Relaxed structures: Mn3O4

In Mn3O4, one Mn atom in 12 (site 1 of 2) was replaced by Cd or Sn. All runs used one cell of 28 atoms, in which the atoms and the lattice relaxed.

Mn3O4 (I41/amd), spin-polarized, relaxed in PBEsol (VASP):
{"group": "I4_1/amd", "origin": 2, "cell": {"a": 5.662, "c": 9.392}, "sites": [["Mn", "4b", 0, 0.25, 0.375], ["Mn", "8c", 0, 0, 0], ["O", "16h", 0, 0.0222, 0.7559]]}

Cd substituting for Mn (site 1 of 2) in Mn3O4 (I41/amd), 1 in 12, spin-polarized, relaxed in PBEsol (VASP):
{"group": "P-4m2", "cell": {"a": 5.702, "c": 9.504}, "sites": [["Cd", "1a", 0, 0, 0], ["Mn", "1c", 0.5, 0.5, 0.5], ["Mn", "2g", 0, 0.5, 0.252], ["Mn", "4j", 0, 0.2503, 0.6221], ["Mn", "4k", 0.2542, 0.5, 0.8691], ["O", "4j", 0, 0.2266, 0.3822], ["O", "4j", 0, 0.2832, 0.8519], ["O", "4k", 0.2265, 0.5, 0.6256], ["O", "4k", 0.2708, 0.5, 0.1204]]}

Sn substituting for Mn (site 1 of 2) in Mn3O4 (I41/amd), 1 in 12, spin-polarized, relaxed in PBEsol (VASP):
{"group": "C2", "cell": {"a": 8.12, "b": 8.123, "c": 9.442, "beta": 90.02}, "sites": [["Mn", "2b", 0, 0.5026, 0.5], ["Mn", "4c", 0.1206, 0.382, 0.1347], ["Mn", "4c", 0.1207, 0.6233, 0.865], ["Mn", "4c", 0.1254, 0.128, 0.3795], ["Mn", "4c", 0.1254, 0.8772, 0.6205], ["Mn", "4c", 0.2499, 0.2527, 0.7468], ["O", "4c", 0.1124, 0.8902, 0.3827], ["O", "4c", 0.1125, 0.115, 0.6173], ["O", "4c", 0.1151, 0.618, 0.1224], ["O", "4c", 0.1154, 0.3874, 0.8781], ["O", "4c", 0.1374, 0.3651, 0.375], ["O", "4c", 0.1374, 0.64, 0.625], ["O", "4c", 0.1413, 0.861, 0.8531], ["O", "4c", 0.1415, 0.1438, 0.1467], ["Sn", "2a", 0, 0.0024, 0]]}
